ZrSnSe4 (Pmn21)

The starting structure is a calculated one from the Open Quantum Materials Database.

We optimised the atoms and lattice with plane-wave r2SCAN+D3(BJ) in our DFT code, keeping the symmetry. We then ran TM (VASP) and vdW-DF-cx (VASP) on the result. For comparison we relaxed it with rVV10 (our DFT code).

Computing times, on virtual CPUs of a shared AMD EPYC server
Method | k-points | One run
r2SCAN+D3(BJ) (our DFT code) | 8×5×3 | 2.7 min on 1 CPU
r2SCAN+D3(BJ) (VASP) | 8×5×3 | not given
rVV10 (our DFT code) | 8×5×3 | 2 min on 1 CPU
vdW-DF-cx (VASP) | 8×5×3 | not given
r2SCAN (our DFT code) | 8×5×3 | 2.1 min on 1 CPU
TM (VASP) | 8×5×3 | not given
HSE06+D3(BJ) (our DFT code) | 8×5×3 | 2 min on 8 CPUs
One run is the wall time to compute the 12-atom cell from scratch, at fixed geometry with those k-points, plus any analysis of its bands, orbitals and charges, which differs between methods.

TM is Tao and Mo's meta-GGA, which comes from an expansion of the density matrix. The density of states is a broadened average over interpolated bands, and can be 20% or more from the value at the Fermi level itself.

data_ZrSnSe4
_symmetry_space_group_name_H-M 'Pmn21'
_symmetry_Int_Tables_number 31
_cell_length_a 3.793
_cell_length_b 6.688
_cell_length_c 12.434
_cell_angle_alpha 90
_cell_angle_beta 90
_cell_angle_gamma 90
loop_
_atom_site_label
_atom_site_fract_x
_atom_site_fract_y
_atom_site_fract_z
Se1 0 0.0813 0.3674
Se2 0 0.4178 0.8677
Se3 0 0.745 0.12
Se4 0 0.7613 0.6199
Zr1 0 0.0813 0.9918
Sn1 0 0.422 0.4954

Property | Method and value
Formation energy (eV/atom) | r2SCAN+D3(BJ) gives −0.945, rVV10 gives −0.753
Volume per atom (Å³) | r2SCAN+D3(BJ) gives 26.29, rVV10 gives 26.97
Bulk modulus (GPa) | rVV10 gives 34
Density of states within 0.4 eV of E_F (states/eV per atom) | r2SCAN+D3(BJ) gives 0.23, rVV10 gives 0.37, TM gives 0.27, vdW-DF-cx gives 0.31
Shear modulus (GPa) | rVV10 gives 13
Highest phonon at Γ (cm⁻¹) | rVV10 gives 227

It has no band gap in r2SCAN+D3(BJ), and the states at the Fermi level are mainly Se p.

At 0 K, rVV10 finds no imaginary vibration at the zone centre.